Relaxed structures: In2Ge4O11

In In2Ge4O11, every In atom was replaced by Al or Ga. Each began in the structure of In2Ge4O11, and the atoms and the lattice relaxed within its symmetry.

In2Ge4O11 (P-1), unstable to distortion according to a learned potential, relaxed in rev-vdW-DF2 (VASP):
{"group": "P-1", "cell": {"a": 5.636, "b": 5.716, "c": 9.773, "alpha": 87.18, "beta": 80.01, "gamma": 62.09}, "sites": [["Ge", "2i", 0.0938, 0.3548, 0.6735], ["Ge", "2i", 0.2585, 0.994, 0.3202], ["In", "2i", 0.3033, 0.304, 0.0018], ["O", "1e", 0.5, 0.5, 0], ["O", "2i", 0.0003, 0.8937, 0.3559], ["O", "2i", 0.046, 0.4184, 0.8546], ["O", "2i", 0.1109, 0.3263, 0.3917], ["O", "2i", 0.3701, 0.0018, 0.1408], ["O", "2i", 0.4498, 0.2259, 0.6069]]}

Al2Ge4O11 (P-1), relaxed in rev-vdW-DF2 (VASP):
{"group": "P-1", "cell": {"a": 5.317, "b": 5.331, "c": 9.581, "alpha": 84.99, "beta": 79.11, "gamma": 61.82}, "sites": [["Al", "2i", 0.3135, 0.3153, 0.0004], ["Ge", "2i", 0.1029, 0.3624, 0.6938], ["Ge", "2i", 0.2534, 0.9898, 0.3019], ["O", "1e", 0.5, 0.5, 0], ["O", "2i", 0.0487, 0.442, 0.8771], ["O", "2i", 0.0536, 0.0654, 0.6698], ["O", "2i", 0.1403, 0.322, 0.3817], ["O", "2i", 0.3971, 0.0058, 0.1209], ["O", "2i", 0.4639, 0.2784, 0.619]]}

Ga2Ge4O11 (P-1), unstable to distortion according to a learned potential, relaxed in rev-vdW-DF2 (VASP):
{"group": "P-1", "cell": {"a": 5.438, "b": 5.461, "c": 9.596, "alpha": 85.42, "beta": 79.53, "gamma": 61.85}, "sites": [["Ga", "2i", 0.3123, 0.3141, 0.0006], ["Ge", "2i", 0.1026, 0.3551, 0.6887], ["Ge", "2i", 0.2524, 0.9955, 0.3068], ["O", "1e", 0.5, 0.5, 0], ["O", "2i", 0.0366, 0.0769, 0.6604], ["O", "2i", 0.0498, 0.4286, 0.8722], ["O", "2i", 0.1285, 0.327, 0.3836], ["O", "2i", 0.3845, 0.0075, 0.1252], ["O", "2i", 0.4603, 0.2564, 0.6158]]}

Ga2Ge4O11 (P-1), held on the lattice of In2Ge4O11, relaxed in r2SCAN+D3(BJ) (VASP):
{"group": "P-1", "cell": {"a": 5.603, "b": 5.705, "c": 9.556, "alpha": 87.61, "beta": 80.18, "gamma": 62.07}, "sites": [["Ga", "2i", 0.3169, 0.3153, 0.0006], ["Ge", "2i", 0.0879, 0.3525, 0.6929], ["Ge", "2i", 0.2639, 0.0027, 0.303], ["O", "1e", 0.5, 0.5, 0], ["O", "2i", 0.0301, 0.8746, 0.3371], ["O", "2i", 0.0491, 0.4235, 0.8761], ["O", "2i", 0.0991, 0.332, 0.3774], ["O", "2i", 0.3836, 0.0169, 0.1213], ["O", "2i", 0.4419, 0.2059, 0.6232]]}

Ga2Ge4O11 (P-1), held on the lattice of In2Ge4O11, relaxed in rev-vdW-DF2 (VASP):
{"group": "P-1", "cell": {"a": 5.636, "b": 5.716, "c": 9.774, "alpha": 87.18, "beta": 80.01, "gamma": 62.09}, "sites": [["Ga", "2i", 0.3168, 0.3161, 0.0007], ["Ge", "2i", 0.0922, 0.3488, 0.6978], ["Ge", "2i", 0.2597, 0.0057, 0.2991], ["O", "1e", 0.5, 0.5, 0], ["O", "2i", 0.0162, 0.8863, 0.3353], ["O", "2i", 0.0501, 0.4201, 0.8786], ["O", "2i", 0.1006, 0.3356, 0.3732], ["O", "2i", 0.3811, 0.017, 0.1193], ["O", "2i", 0.4467, 0.2089, 0.6272]]}
